Relaxed structures: BaTl2S2

In BaTl2S2, one Tl atom in 14 was replaced by Zn, Cd or In. All runs used one cell of 35 atoms, in which the atoms and the lattice relaxed.

Zn substituting for Tl in BaTl2S2 (R-3m), 1 in 14, spin-polarized, relaxed in r2SCAN+rVV10:
{"group": "R3", "cell": {"a": 11.643, "c": 26.992}, "sites": [["Ba", "3a", 0, 0, 0.9988], ["Ba", "9b", 0.0447, 0.238, 0.6651], ["Ba", "9b", 0.1394, 0.7138, 0.0017], ["S", "3a", 0, 0, 0.4011], ["S", "3a", 0, 0, 0.5974], ["S", "9b", 0.0425, 0.2148, 0.2613], ["S", "9b", 0.0451, 0.2365, 0.0671], ["S", "9b", 0.1446, 0.7164, 0.5979], ["S", "9b", 0.1457, 0.7128, 0.3992], ["Tl", "3a", 0, 0, 0.7882], ["Tl", "9b", 0.0525, 0.2437, 0.4568], ["Tl", "9b", 0.0543, 0.2369, 0.873], ["Tl", "9b", 0.14, 0.7131, 0.2065], ["Tl", "9b", 0.1697, 0.7068, 0.7987], ["Zn", "3a", 0, 0, 0.2326]]}

Zn substituting for Tl in BaTl2S2 (R-3m), 1 in 14, spin-polarized, relaxed in rVV10:
{"group": "R3", "cell": {"a": 11.757, "c": 27.49}, "sites": [["Ba", "3a", 0, 0, 0.999], ["Ba", "9b", 0.0444, 0.2376, 0.6656], ["Ba", "9b", 0.1399, 0.7139, 0.0012], ["S", "3a", 0, 0, 0.3998], ["S", "3a", 0, 0, 0.5989], ["S", "9b", 0.0433, 0.2181, 0.2627], ["S", "9b", 0.046, 0.2375, 0.0657], ["S", "9b", 0.1431, 0.7113, 0.3986], ["S", "9b", 0.1445, 0.7169, 0.5994], ["Tl", "3a", 0, 0, 0.7884], ["Tl", "9b", 0.0518, 0.2422, 0.4562], ["Tl", "9b", 0.0529, 0.2385, 0.8746], ["Tl", "9b", 0.1407, 0.7138, 0.2079], ["Tl", "9b", 0.163, 0.7088, 0.7959], ["Zn", "3a", 0, 0, 0.2303]]}

Cd substituting for Tl in BaTl2S2 (R-3m), 1 in 14, spin-polarized, relaxed in r2SCAN+rVV10:
{"group": "R3", "cell": {"a": 11.625, "c": 27.304}, "sites": [["Ba", "3a", 0, 0, 0.9987], ["Ba", "9b", 0.0459, 0.2377, 0.6662], ["Ba", "9b", 0.1405, 0.7139, 0.0009], ["Cd", "3a", 0, 0, 0.2216], ["S", "3a", 0, 0, 0.4003], ["S", "3a", 0, 0, 0.5986], ["S", "9b", 0.0456, 0.2287, 0.2641], ["S", "9b", 0.0462, 0.2365, 0.0667], ["S", "9b", 0.1434, 0.7129, 0.4001], ["S", "9b", 0.1439, 0.7161, 0.5986], ["Tl", "3a", 0, 0, 0.7893], ["Tl", "9b", 0.0509, 0.2413, 0.4567], ["Tl", "9b", 0.051, 0.2377, 0.8745], ["Tl", "9b", 0.1417, 0.7136, 0.208], ["Tl", "9b", 0.1598, 0.7096, 0.7947]]}

Cd substituting for Tl in BaTl2S2 (R-3m), 1 in 14, spin-polarized, relaxed in rVV10:
{"group": "R3", "cell": {"a": 11.766, "c": 27.649}, "sites": [["Ba", "3a", 0, 0, 0.999], ["Ba", "9b", 0.0461, 0.2377, 0.6663], ["Ba", "9b", 0.1408, 0.714, 0.0007], ["Cd", "3a", 0, 0, 0.2205], ["S", "3a", 0, 0, 0.3993], ["S", "3a", 0, 0, 0.5997], ["S", "9b", 0.0458, 0.2301, 0.2652], ["S", "9b", 0.0467, 0.2374, 0.0656], ["S", "9b", 0.1427, 0.7126, 0.3992], ["S", "9b", 0.1439, 0.7161, 0.5998], ["Tl", "3a", 0, 0, 0.7891], ["Tl", "9b", 0.0501, 0.2403, 0.4562], ["Tl", "9b", 0.0504, 0.2381, 0.8755], ["Tl", "9b", 0.142, 0.7137, 0.2088], ["Tl", "9b", 0.1568, 0.7105, 0.7934]]}

In substituting for Tl in BaTl2S2 (R-3m), 1 in 14, relaxed in r2SCAN+rVV10:
{"group": "R3", "cell": {"a": 11.613, "c": 27.595}, "sites": [["Ba", "3a", 0, 0, 0.9997], ["Ba", "9b", 0.047, 0.2385, 0.666], ["Ba", "9b", 0.1415, 0.7139, 0.0013], ["In", "3a", 0, 0, 0.214], ["S", "3a", 0, 0, 0.4009], ["S", "3a", 0, 0, 0.5992], ["S", "9b", 0.0454, 0.2283, 0.2655], ["S", "9b", 0.0464, 0.2366, 0.0671], ["S", "9b", 0.143, 0.7143, 0.5995], ["S", "9b", 0.1459, 0.7151, 0.3992], ["Tl", "3a", 0, 0, 0.7888], ["Tl", "9b", 0.0504, 0.2377, 0.8758], ["Tl", "9b", 0.0504, 0.2412, 0.4567], ["Tl", "9b", 0.1418, 0.7142, 0.2092], ["Tl", "9b", 0.1507, 0.7126, 0.7921]]}

In substituting for Tl in BaTl2S2 (R-3m), 1 in 14, relaxed in rVV10:
{"group": "R3", "cell": {"a": 11.759, "c": 27.91}, "sites": [["Ba", "3a", 0, 0, 0.9998], ["Ba", "9b", 0.0469, 0.2382, 0.6663], ["Ba", "9b", 0.1419, 0.714, 0.0008], ["In", "3a", 0, 0, 0.2133], ["S", "3a", 0, 0, 0.3997], ["S", "3a", 0, 0, 0.6003], ["S", "9b", 0.0461, 0.2316, 0.2667], ["S", "9b", 0.0469, 0.2374, 0.066], ["S", "9b", 0.1431, 0.7146, 0.6006], ["S", "9b", 0.1443, 0.7144, 0.3987], ["Tl", "3a", 0, 0, 0.7889], ["Tl", "9b", 0.0492, 0.2379, 0.8767], ["Tl", "9b", 0.0493, 0.2399, 0.4562], ["Tl", "9b", 0.1422, 0.7142, 0.21], ["Tl", "9b", 0.1475, 0.7133, 0.7908]]}
